Crystal record: La2Ir2Ag (Immm)

This crystal was built from La2Ir2Cu (Immm) by replacing Cu by Ag.

r2SCAN: meta-GGA DFT (our DFT code), gave the structure
PBEsol: plane-wave DFT (our DFT code), relaxed for itself

Computing times, on virtual CPUs of a shared AMD EPYC server
Method | k-points | One run
r2SCAN (our DFT code) | 11×11×11 | 1.8 min on 1 CPU
PBEsol (our DFT code) | 11×11×11 | 67 s on 1 CPU
SCAN (VASP) | 11×11×11 | not given
TM (VASP) | 11×11×11 | not given
HSE06 (our DFT code) | 9×9×9 | 80 s on 8 CPUs
HSE03 (our DFT code) | 9×9×9 | 72 s on 8 CPUs
One run is the wall time to compute the 5-atom cell from scratch, at fixed geometry with those k-points, plus any analysis of its bands, orbitals and charges, which differs between methods.

The plasma energy is the unscreened one, from the bands' slopes on the Fermi surface, which was sampled on a fine grid of its own, and not on the k-mesh. It is not the plasmon's energy, which is shifted by transitions between bands. Among metals that have been measured, Drude fits to optical data mostly come within 10% of such values for simple and noble metals. They are up to about 40% lower for transition metals and their compounds, and lower still for strongly correlated ones. The mean over directions is a root mean square. Spin-orbit coupling can matter with Ir: in tests on metals with 5d elements, it lowered the plasma energy by 5% typically and 17% at most. The product ρλ of resistivity and mean free path follows from the Fermi surface alone, which was sampled on a fine grid of its own, and not on the k-mesh. It assumes one mean free path λ for all electrons, and gives neither ρ nor λ by itself. The smaller it is, the less resistivity a thin film's or wire's surfaces add. As a guide to real films it is rough: among metals that have been measured, fits to resistivity against thickness match it for some, and are larger for most, at times tenfold. The mean over directions is a harmonic one. Spin-orbit coupling can matter with Ir: in tests on W and Pt, it raised ρλ by 10 to 25%.

Property | r2SCAN | PBEsol
Formation energy (eV/atom) | −0.600 | −0.494
Volume per atom (Å³) | 22.79 | 21.91
Drude plasma energy (mean over directions), in eV | 3.72 | 3.83
Resistivity times mean free path, ρλ (mean over directions), in 10⁻¹⁶ Ω m² | 17.8 | 16.4

It has no band gap in r2SCAN, and the states at the Fermi level are mainly La d and Ir d. It has none in HSE06 or HSE03 either.

At 0 K, PBEsol finds an imaginary vibration in a supercell of 320 atoms, which may only come from too few k-points, though PBEsol in the program VASP finds no imaginary vibration at the zone centre.

The crystal is orthorhombic (Immm). Its primitive cell in extended XYZ format, in Å:
5
Lattice="-2.2885 2.9603 4.2051 2.2885 -2.9603 4.2051 2.2885 2.9603 -4.2051" pbc="T T T"
Ag 2.289 0 0
La 0 0 2.458
La 0 0 5.952
Ir 0 1.648 0
Ir 0 4.272 0